Relaxed structures: Li2AuSn

Films of Li2AuSn with (110) faces were cut to different thicknesses. Each has the bulk's composition, and bare surfaces. The in-plane lattice was held at the bulk's, and all atoms relaxed.

The (110) surface of Li2AuSn (F-43m), 4.6 Å film, relaxed in PBEsol (VASP):
8
Lattice="4.5514 0 0 0 6.4366 0 0 0 15.2757" pbc="T T F"
Li 2.276 0.201 6.285
Sn 2.276 3.088 6.336
Li 0 4.658 6.554
Au 0 1.708 6.963
Au 2.276 4.926 8.313
Li 2.276 1.44 8.722
Sn 0 6.307 8.94
Li 0 3.419 8.991

The (110) surface of Li2AuSn (F-43m), 6.8 Å film, relaxed in PBEsol (VASP):
12
Lattice="4.5514 0 0 0 6.4366 0 0 0 17.5515" pbc="T T F"
Li 0 4.681 6.232
Sn 2.276 3.146 6.34
Li 2.276 0.096 6.643
Au 0 1.736 6.775
Li 2.276 1.708 8.776
Li 0 3.357 8.776
Au 2.276 4.724 8.776
Sn 0 6.293 8.776
Au 0 1.736 10.776
Li 2.276 0.096 10.909
Sn 2.276 3.146 11.212
Li 0 4.681 11.32

The (110) surface of Li2AuSn (F-43m), 9.1 Å film, relaxed in PBEsol (VASP):
16
Lattice="4.5514 0 0 0 6.4366 0 0 0 19.8272" pbc="T T F"
Sn 2.276 3.163 6.184
Li 2.276 0.104 6.542
Li 0 4.611 6.602
Au 0 1.814 6.853
Li 2.276 1.765 8.623
Au 2.276 4.67 8.601
Sn 0 6.371 8.781
Li 0 3.248 9.06
Li 2.276 0.03 10.767
Sn 2.276 3.153 11.046
Au 0 1.452 11.227
Li 0 4.983 11.204
Au 2.276 5.033 12.974
Li 2.276 1.392 13.226
Li 0 3.323 13.286
Sn 0 6.382 13.643
